Crystal record: Y2TiSiO7 (Cm)

This crystal was derived from Sc2GeSiO7 (Cm; itself made from In2Si2O7 by substitution) by replacing Sc by Y, then replacing Ge by Ti.

Structure relaxed by r2SCAN in our DFT code. Also run on that structure: the hybrid HSEsol (our DFT code). Relaxed separately: PBEsol (VASP) and the machine-learned potential MACE-MPA-0.

Computing times, on virtual CPUs of a shared Intel Xeon (Granite Rapids) server
Method | k-points | One run
r2SCAN (our DFT code) | 5×5×6 | 2.2 min on 1 CPU
r2SCAN (VASP) | 5×5×6 | not given
PBEsol (VASP) | 5×5×6 | not given
r2SCAN+rVV10 (our DFT code) | 5×5×6 | 69 s on 1 CPU
HSEsol (our DFT code) | 3×3×3 | 3.6 min on 1 CPU
MACE-MPA-0 | n/a | under 1 s on 1 CPU
One run is the wall time to compute the 11-atom cell from scratch, at fixed geometry with those k-points, plus any analysis of its bands, orbitals and charges, which differs between methods.

The HSEsol k-mesh misses a band edge, which was reached by a step of 0.11 eV along the r2SCAN bands.

The crystal is monoclinic (Cm). Its primitive cell in fractional coordinates:
a, b, c = 5.718, 5.718, 4.957 Å; α, β, γ = 97.07°, 97.07°, 105.89°
O 0.3812 0.087 0.2248
O 0.9209 0.5894 0.7882
O 0.5894 0.9209 0.7882
O 0.087 0.3812 0.2248
O 0.0172 0.0172 0.5194
O 0.4025 0.4025 0.694
O 0.6112 0.6112 0.2528
Si 0.2281 0.2281 0.4134
Y 0.3029 0.6914 0.0017
Y 0.6914 0.3029 0.0017
Ti 0.7682 0.7682 0.591

Y has 6 O at 2.19 to 2.35 Å; Ti has 4 O at 1.80 to 1.82 Å; Si has 4 O at 1.64 Å.

At 0 K, MACE-MPA-0 finds no imaginary vibration in a supercell of 22 atoms.

Band gap (eV): r2SCAN gives 4.83, HSEsol gives 6.13, PBEsol gives 4.32
Formation energy (eV/atom): r2SCAN gives −3.557, PBEsol gives −3.381, MACE-MPA-0 gives −3.431
Volume per atom (Å³): r2SCAN gives 13.87, PBEsol gives 13.74, MACE-MPA-0 gives 14.32
Bulk modulus (GPa): MACE-MPA-0 gives 113
Harmonic-mean electron mass (m_e): r2SCAN gives 2.977, PBEsol gives 2.853

In r2SCAN the gap is indirect; the valence edge is mainly O p; the conduction edge is mainly Ti d.